Relaxed structures: HfTiCu

In HfTiCu, every Ti atom was replaced by Sc, Zr or Ta. Each began in the structure of HfTiCu, and the atoms and the lattice relaxed within its symmetry.

HfTiCu (P4/mmm), relaxed in LDA (VASP):
{"group": "P4/mmm", "cell": {"a": 3.014, "c": 10.514}, "sites": [["Cu", "1a", 0, 0, 0], ["Cu", "1d", 0.5, 0.5, 0.5], ["Hf", "2g", 0, 0, 0.3324], ["Ti", "2h", 0.5, 0.5, 0.1484]]}

HfTiCu (P4/mmm), relaxed in BEEF-vdW (VASP):
{"group": "P4/mmm", "cell": {"a": 3.093, "c": 10.827}, "sites": [["Cu", "1a", 0, 0, 0], ["Cu", "1d", 0.5, 0.5, 0.5], ["Hf", "2g", 0, 0, 0.3313], ["Ti", "2h", 0.5, 0.5, 0.1501]]}

HfTiCu (P4/mmm), relaxed in r2SCAN+rVV10 (our DFT code):
{"group": "P4/mmm", "cell": {"a": 3.055, "c": 10.73}, "sites": [["Cu", "1a", 0, 0, 0], ["Cu", "1d", 0.5, 0.5, 0.5], ["Hf", "2g", 0, 0, 0.3331], ["Ti", "2h", 0.5, 0.5, 0.1493]]}

HfTiCu (P4/mmm), relaxed in HSE12+SOC (our DFT code):
{"group": "P4/mmm", "cell": {"a": 3.07, "c": 10.899}, "sites": [["Cu", "1a", 0, 0, 0], ["Cu", "1d", 0.5, 0.5, 0.5], ["Hf", "2g", 0, 0, 0.3304], ["Ti", "2h", 0.5, 0.5, 0.1518]]}

HfScCu (P4/mmm), relaxed in PBEsol (our DFT code):
{"group": "P4/mmm", "cell": {"a": 3.134, "c": 11.189}, "sites": [["Cu", "1a", 0, 0, 0], ["Cu", "1d", 0.5, 0.5, 0.5], ["Hf", "2g", 0, 0, 0.3484], ["Sc", "2h", 0.5, 0.5, 0.1528]]}

HfScCu (P4/mmm), relaxed in LDA (VASP):
{"group": "P4/mmm", "cell": {"a": 3.094, "c": 11.048}, "sites": [["Cu", "1a", 0, 0, 0], ["Cu", "1d", 0.5, 0.5, 0.5], ["Hf", "2g", 0, 0, 0.3481], ["Sc", "2h", 0.5, 0.5, 0.153]]}

HfScCu (P4/mmm), relaxed in BEEF-vdW (VASP):
{"group": "P4/mmm", "cell": {"a": 3.19, "c": 11.344}, "sites": [["Cu", "1a", 0, 0, 0], ["Cu", "1d", 0.5, 0.5, 0.5], ["Hf", "2g", 0, 0, 0.3474], ["Sc", "2h", 0.5, 0.5, 0.1554]]}

HfScCu (P4/mmm), relaxed in r2SCAN+rVV10 (our DFT code):
{"group": "P4/mmm", "cell": {"a": 3.152, "c": 11.286}, "sites": [["Cu", "1a", 0, 0, 0], ["Cu", "1d", 0.5, 0.5, 0.5], ["Hf", "2g", 0, 0, 0.3495], ["Sc", "2h", 0.5, 0.5, 0.1516]]}

HfScCu (P4/mmm), relaxed in HSE06 (our DFT code):
{"group": "P4/mmm", "cell": {"a": 3.201, "c": 11.342}, "sites": [["Cu", "1a", 0, 0, 0], ["Cu", "1d", 0.5, 0.5, 0.5], ["Hf", "2g", 0, 0, 0.3485], ["Sc", "2h", 0.5, 0.5, 0.1526]]}

HfScCu (P4/mmm), relaxed in HSE12+SOC (our DFT code):
{"group": "P4/mmm", "cell": {"a": 3.199, "c": 11.36}, "sites": [["Cu", "1a", 0, 0, 0], ["Cu", "1d", 0.5, 0.5, 0.5], ["Hf", "2g", 0, 0, 0.3481], ["Sc", "2h", 0.5, 0.5, 0.1526]]}

HfZrCu (P4/mmm), relaxed in LDA (VASP):
{"group": "P4/mmm", "cell": {"a": 3.135, "c": 10.894}, "sites": [["Cu", "1a", 0, 0, 0], ["Cu", "1d", 0.5, 0.5, 0.5], ["Hf", "2g", 0, 0, 0.348], ["Zr", "2h", 0.5, 0.5, 0.1568]]}

HfZrCu (P4/mmm), relaxed in BEEF-vdW (VASP):
{"group": "P4/mmm", "cell": {"a": 3.21, "c": 11.232}, "sites": [["Cu", "1a", 0, 0, 0], ["Cu", "1d", 0.5, 0.5, 0.5], ["Hf", "2g", 0, 0, 0.3464], ["Zr", "2h", 0.5, 0.5, 0.1585]]}

HfZrCu (P4/mmm), relaxed in r2SCAN+rVV10 (our DFT code):
{"group": "P4/mmm", "cell": {"a": 3.175, "c": 11.139}, "sites": [["Cu", "1a", 0, 0, 0], ["Cu", "1d", 0.5, 0.5, 0.5], ["Hf", "2g", 0, 0, 0.3477], ["Zr", "2h", 0.5, 0.5, 0.1573]]}

HfZrCu (P4/mmm), relaxed in HSE06 (our DFT code):
{"group": "P4/mmm", "cell": {"a": 3.197, "c": 11.31}, "sites": [["Cu", "1a", 0, 0, 0], ["Cu", "1d", 0.5, 0.5, 0.5], ["Hf", "2g", 0, 0, 0.3449], ["Zr", "2h", 0.5, 0.5, 0.1592]]}

HfZrCu (P4/mmm), relaxed in HSE12+SOC (our DFT code):
{"group": "P4/mmm", "cell": {"a": 3.198, "c": 11.312}, "sites": [["Cu", "1a", 0, 0, 0], ["Cu", "1d", 0.5, 0.5, 0.5], ["Hf", "2g", 0, 0, 0.345], ["Zr", "2h", 0.5, 0.5, 0.16]]}

HfTaCu (P4/mmm), relaxed in PBEsol (our DFT code):
{"group": "P4/mmm", "cell": {"a": 3.136, "c": 10.368}, "sites": [["Cu", "1a", 0, 0, 0], ["Cu", "1d", 0.5, 0.5, 0.5], ["Hf", "2g", 0, 0, 0.3348], ["Ta", "2h", 0.5, 0.5, 0.1453]]}

HfTaCu (P4/mmm), relaxed in LDA (VASP):
{"group": "P4/mmm", "cell": {"a": 3.125, "c": 10.16}, "sites": [["Cu", "1a", 0, 0, 0], ["Cu", "1d", 0.5, 0.5, 0.5], ["Hf", "2g", 0, 0, 0.3351], ["Ta", "2h", 0.5, 0.5, 0.1452]]}

HfTaCu (P4/mmm), relaxed in BEEF-vdW (VASP):
{"group": "P4/mmm", "cell": {"a": 3.171, "c": 10.582}, "sites": [["Cu", "1a", 0, 0, 0], ["Cu", "1d", 0.5, 0.5, 0.5], ["Hf", "2g", 0, 0, 0.3341], ["Ta", "2h", 0.5, 0.5, 0.1464]]}

HfTaCu (P4/mmm), relaxed in r2SCAN+rVV10 (our DFT code):
{"group": "P4/mmm", "cell": {"a": 3.13, "c": 10.509}, "sites": [["Cu", "1a", 0, 0, 0], ["Cu", "1d", 0.5, 0.5, 0.5], ["Hf", "2g", 0, 0, 0.3361], ["Ta", "2h", 0.5, 0.5, 0.1461]]}

HfTaCu (P4/mmm), relaxed in HSE06 (our DFT code):
{"group": "P4/mmm", "cell": {"a": 3.157, "c": 10.593}, "sites": [["Cu", "1a", 0, 0, 0], ["Cu", "1d", 0.5, 0.5, 0.5], ["Hf", "2g", 0, 0, 0.3336], ["Ta", "2h", 0.5, 0.5, 0.1458]]}

HfTaCu (P4/mmm), relaxed in HSE12+SOC (our DFT code):
{"group": "P4/mmm", "cell": {"a": 3.149, "c": 10.627}, "sites": [["Cu", "1a", 0, 0, 0], ["Cu", "1d", 0.5, 0.5, 0.5], ["Hf", "2g", 0, 0, 0.3338], ["Ta", "2h", 0.5, 0.5, 0.146]]}

HfZrCu (P4/mmm), held on the lattice of HfTiCu, relaxed in r2SCAN (our DFT code):
{"group": "P4/mmm", "cell": {"a": 3.066, "c": 10.767}, "sites": [["Cu", "1a", 0, 0, 0], ["Cu", "1d", 0.5, 0.5, 0.5], ["Hf", "2g", 0, 0, 0.3477], ["Zr", "2h", 0.5, 0.5, 0.1563]]}

HfZrCu (P4/mmm), held on the lattice of HfTiCu, relaxed in PBEsol (our DFT code):
{"group": "P4/mmm", "cell": {"a": 3.045, "c": 10.655}, "sites": [["Cu", "1a", 0, 0, 0], ["Cu", "1d", 0.5, 0.5, 0.5], ["Hf", "2g", 0, 0, 0.3474], ["Zr", "2h", 0.5, 0.5, 0.1558]]}

HfZrCu (P4/mmm), held on the lattice of HfTiCu, relaxed in LDA (VASP):
{"group": "P4/mmm", "cell": {"a": 3.014, "c": 10.516}, "sites": [["Cu", "1a", 0, 0, 0], ["Cu", "1d", 0.5, 0.5, 0.5], ["Hf", "2g", 0, 0, 0.3481], ["Zr", "2h", 0.5, 0.5, 0.1558]]}

HfZrCu (P4/mmm), held on the lattice of HfTiCu, relaxed in BEEF-vdW (VASP):
{"group": "P4/mmm", "cell": {"a": 3.093, "c": 10.827}, "sites": [["Cu", "1a", 0, 0, 0], ["Cu", "1d", 0.5, 0.5, 0.5], ["Hf", "2g", 0, 0, 0.3468], ["Zr", "2h", 0.5, 0.5, 0.1569]]}

HfZrCu (P4/mmm), held on the lattice of HfTiCu, relaxed in r2SCAN+rVV10 (our DFT code):
{"group": "P4/mmm", "cell": {"a": 3.055, "c": 10.729}, "sites": [["Cu", "1a", 0, 0, 0], ["Cu", "1d", 0.5, 0.5, 0.5], ["Hf", "2g", 0, 0, 0.3479], ["Zr", "2h", 0.5, 0.5, 0.1562]]}

HfZrCu (P4/mmm), held on the lattice of HfTiCu, relaxed in HSE06 (our DFT code):
{"group": "P4/mmm", "cell": {"a": 3.071, "c": 10.912}, "sites": [["Cu", "1a", 0, 0, 0], ["Cu", "1d", 0.5, 0.5, 0.5], ["Hf", "2g", 0, 0, 0.3457], ["Zr", "2h", 0.5, 0.5, 0.1572]]}

HfZrCu (P4/mmm), held on the lattice of HfTiCu, relaxed in HSE12+SOC (our DFT code):
{"group": "P4/mmm", "cell": {"a": 3.07, "c": 10.899}, "sites": [["Cu", "1a", 0, 0, 0], ["Cu", "1d", 0.5, 0.5, 0.5], ["Hf", "2g", 0, 0, 0.3458], ["Zr", "2h", 0.5, 0.5, 0.1579]]}
